Relaxed structures: LiHS

One point defect at a time was put into LiHS: H vacancy (site 2 of 2); S vacancy (site 2 of 2). The perfect cell has 24 atoms. Its lattice was held, and the atoms relaxed.

A neutral H vacancy (site 2 of 2) in LiHS (Pmc21), 24-atom cell, spin-polarized, relaxed in PBEsol (Quantum ESPRESSO):
23
Lattice="3.8648 0 -6.1092 3.8648 0 6.1092 -3.8648 -7.7252 0" pbc="T T T"
Li 1.835 -5.799 -4.573
S 1.625 -3.878 -3.055
H 4.304 -0.104 -3.055
S 5.663 -0.015 -3.055
Li -1.843 -5.8 -1.534
Li 1.835 -5.799 -1.536
Li 1.825 -1.964 -1.535
H 3.856 -0.484 -0.204
S 3.858 -5.689 -0.138
S 3.846 -1.845 -0.118
H -0.016 -4.334 -0.001
H 3.849 -4.334 0.001
S -0.006 -5.689 0.138
S -0.019 -1.845 0.118
H -0.008 -0.484 0.204
Li 2.022 -5.8 1.534
Li 2.013 -1.965 1.533
Li 5.689 -1.964 1.535
H 0.44 -7.633 3.055
S 2.298 -3.878 3.055
H 3.801 -3.893 3.055
S 5.664 -0.007 3.055
Li 2.013 -1.965 4.576

A neutral S vacancy (site 2 of 2) in LiHS (Pmc21), 24-atom cell, relaxed in PBEsol (Quantum ESPRESSO):
23
Lattice="3.8648 0 -6.1092 3.8648 0 6.1092 -3.8648 -7.7252 0" pbc="T T T"
Li 1.953 -5.586 -4.511
Li 1.947 -2.174 -4.51
H 0.509 -7.645 -3.055
S 1.872 -7.595 -3.055
H 1.85 -3.856 -3.055
S 1.873 -0.145 -3.055
Li 1.953 -5.586 -1.598
Li 1.947 -2.174 -1.599
Li -1.832 -5.83 -1.537
S 3.925 -5.642 -0.061
S 3.916 -1.908 -0.052
H 3.928 -0.546 -0.081
H 0.056 -4.279 0.016
H 3.92 -4.279 -0.016
S 0.06 -5.642 0.061
S 0.051 -1.908 0.052
H 0.063 -0.546 0.081
Li 2.032 -5.83 1.537
Li 2.026 -1.936 1.545
S 2.242 -3.875 3.055
H 3.616 -3.867 3.055
H 4.376 -0.087 3.055
Li 2.026 -1.936 4.564
